Relaxed structures: Na4TeO5

In Na4TeO5, a fraction x of the Te atoms was replaced by Se. Every composition used one cell of 20 atoms with 2 of these sites, and the atoms and the lattice relaxed.

Na4SeO5 (P-1), relaxed in PBE (VASP):
{"group": "P-1", "cell": {"a": 5.614, "b": 5.708, "c": 8.824, "alpha": 72.82, "beta": 71.92, "gamma": 79.83}, "sites": [["Na", "1c", 0, 0.5, 0], ["Na", "1f", 0.5, 0, 0.5], ["Na", "2i", 0.0057, 0.7111, 0.6056], ["Na", "2i", 0.4729, 0.5886, 0.308], ["Na", "2i", 0.4996, 0.8209, 0.9125], ["O", "2i", 0.1792, 0.9387, 0.3093], ["O", "2i", 0.1837, 0.6171, 0.1667], ["O", "2i", 0.2229, 0.1729, 0.8965], ["O", "2i", 0.2258, 0.8475, 0.752], ["O", "2i", 0.2306, 0.3273, 0.5751], ["Se", "2i", 0.0532, 0.1466, 0.7622]]}
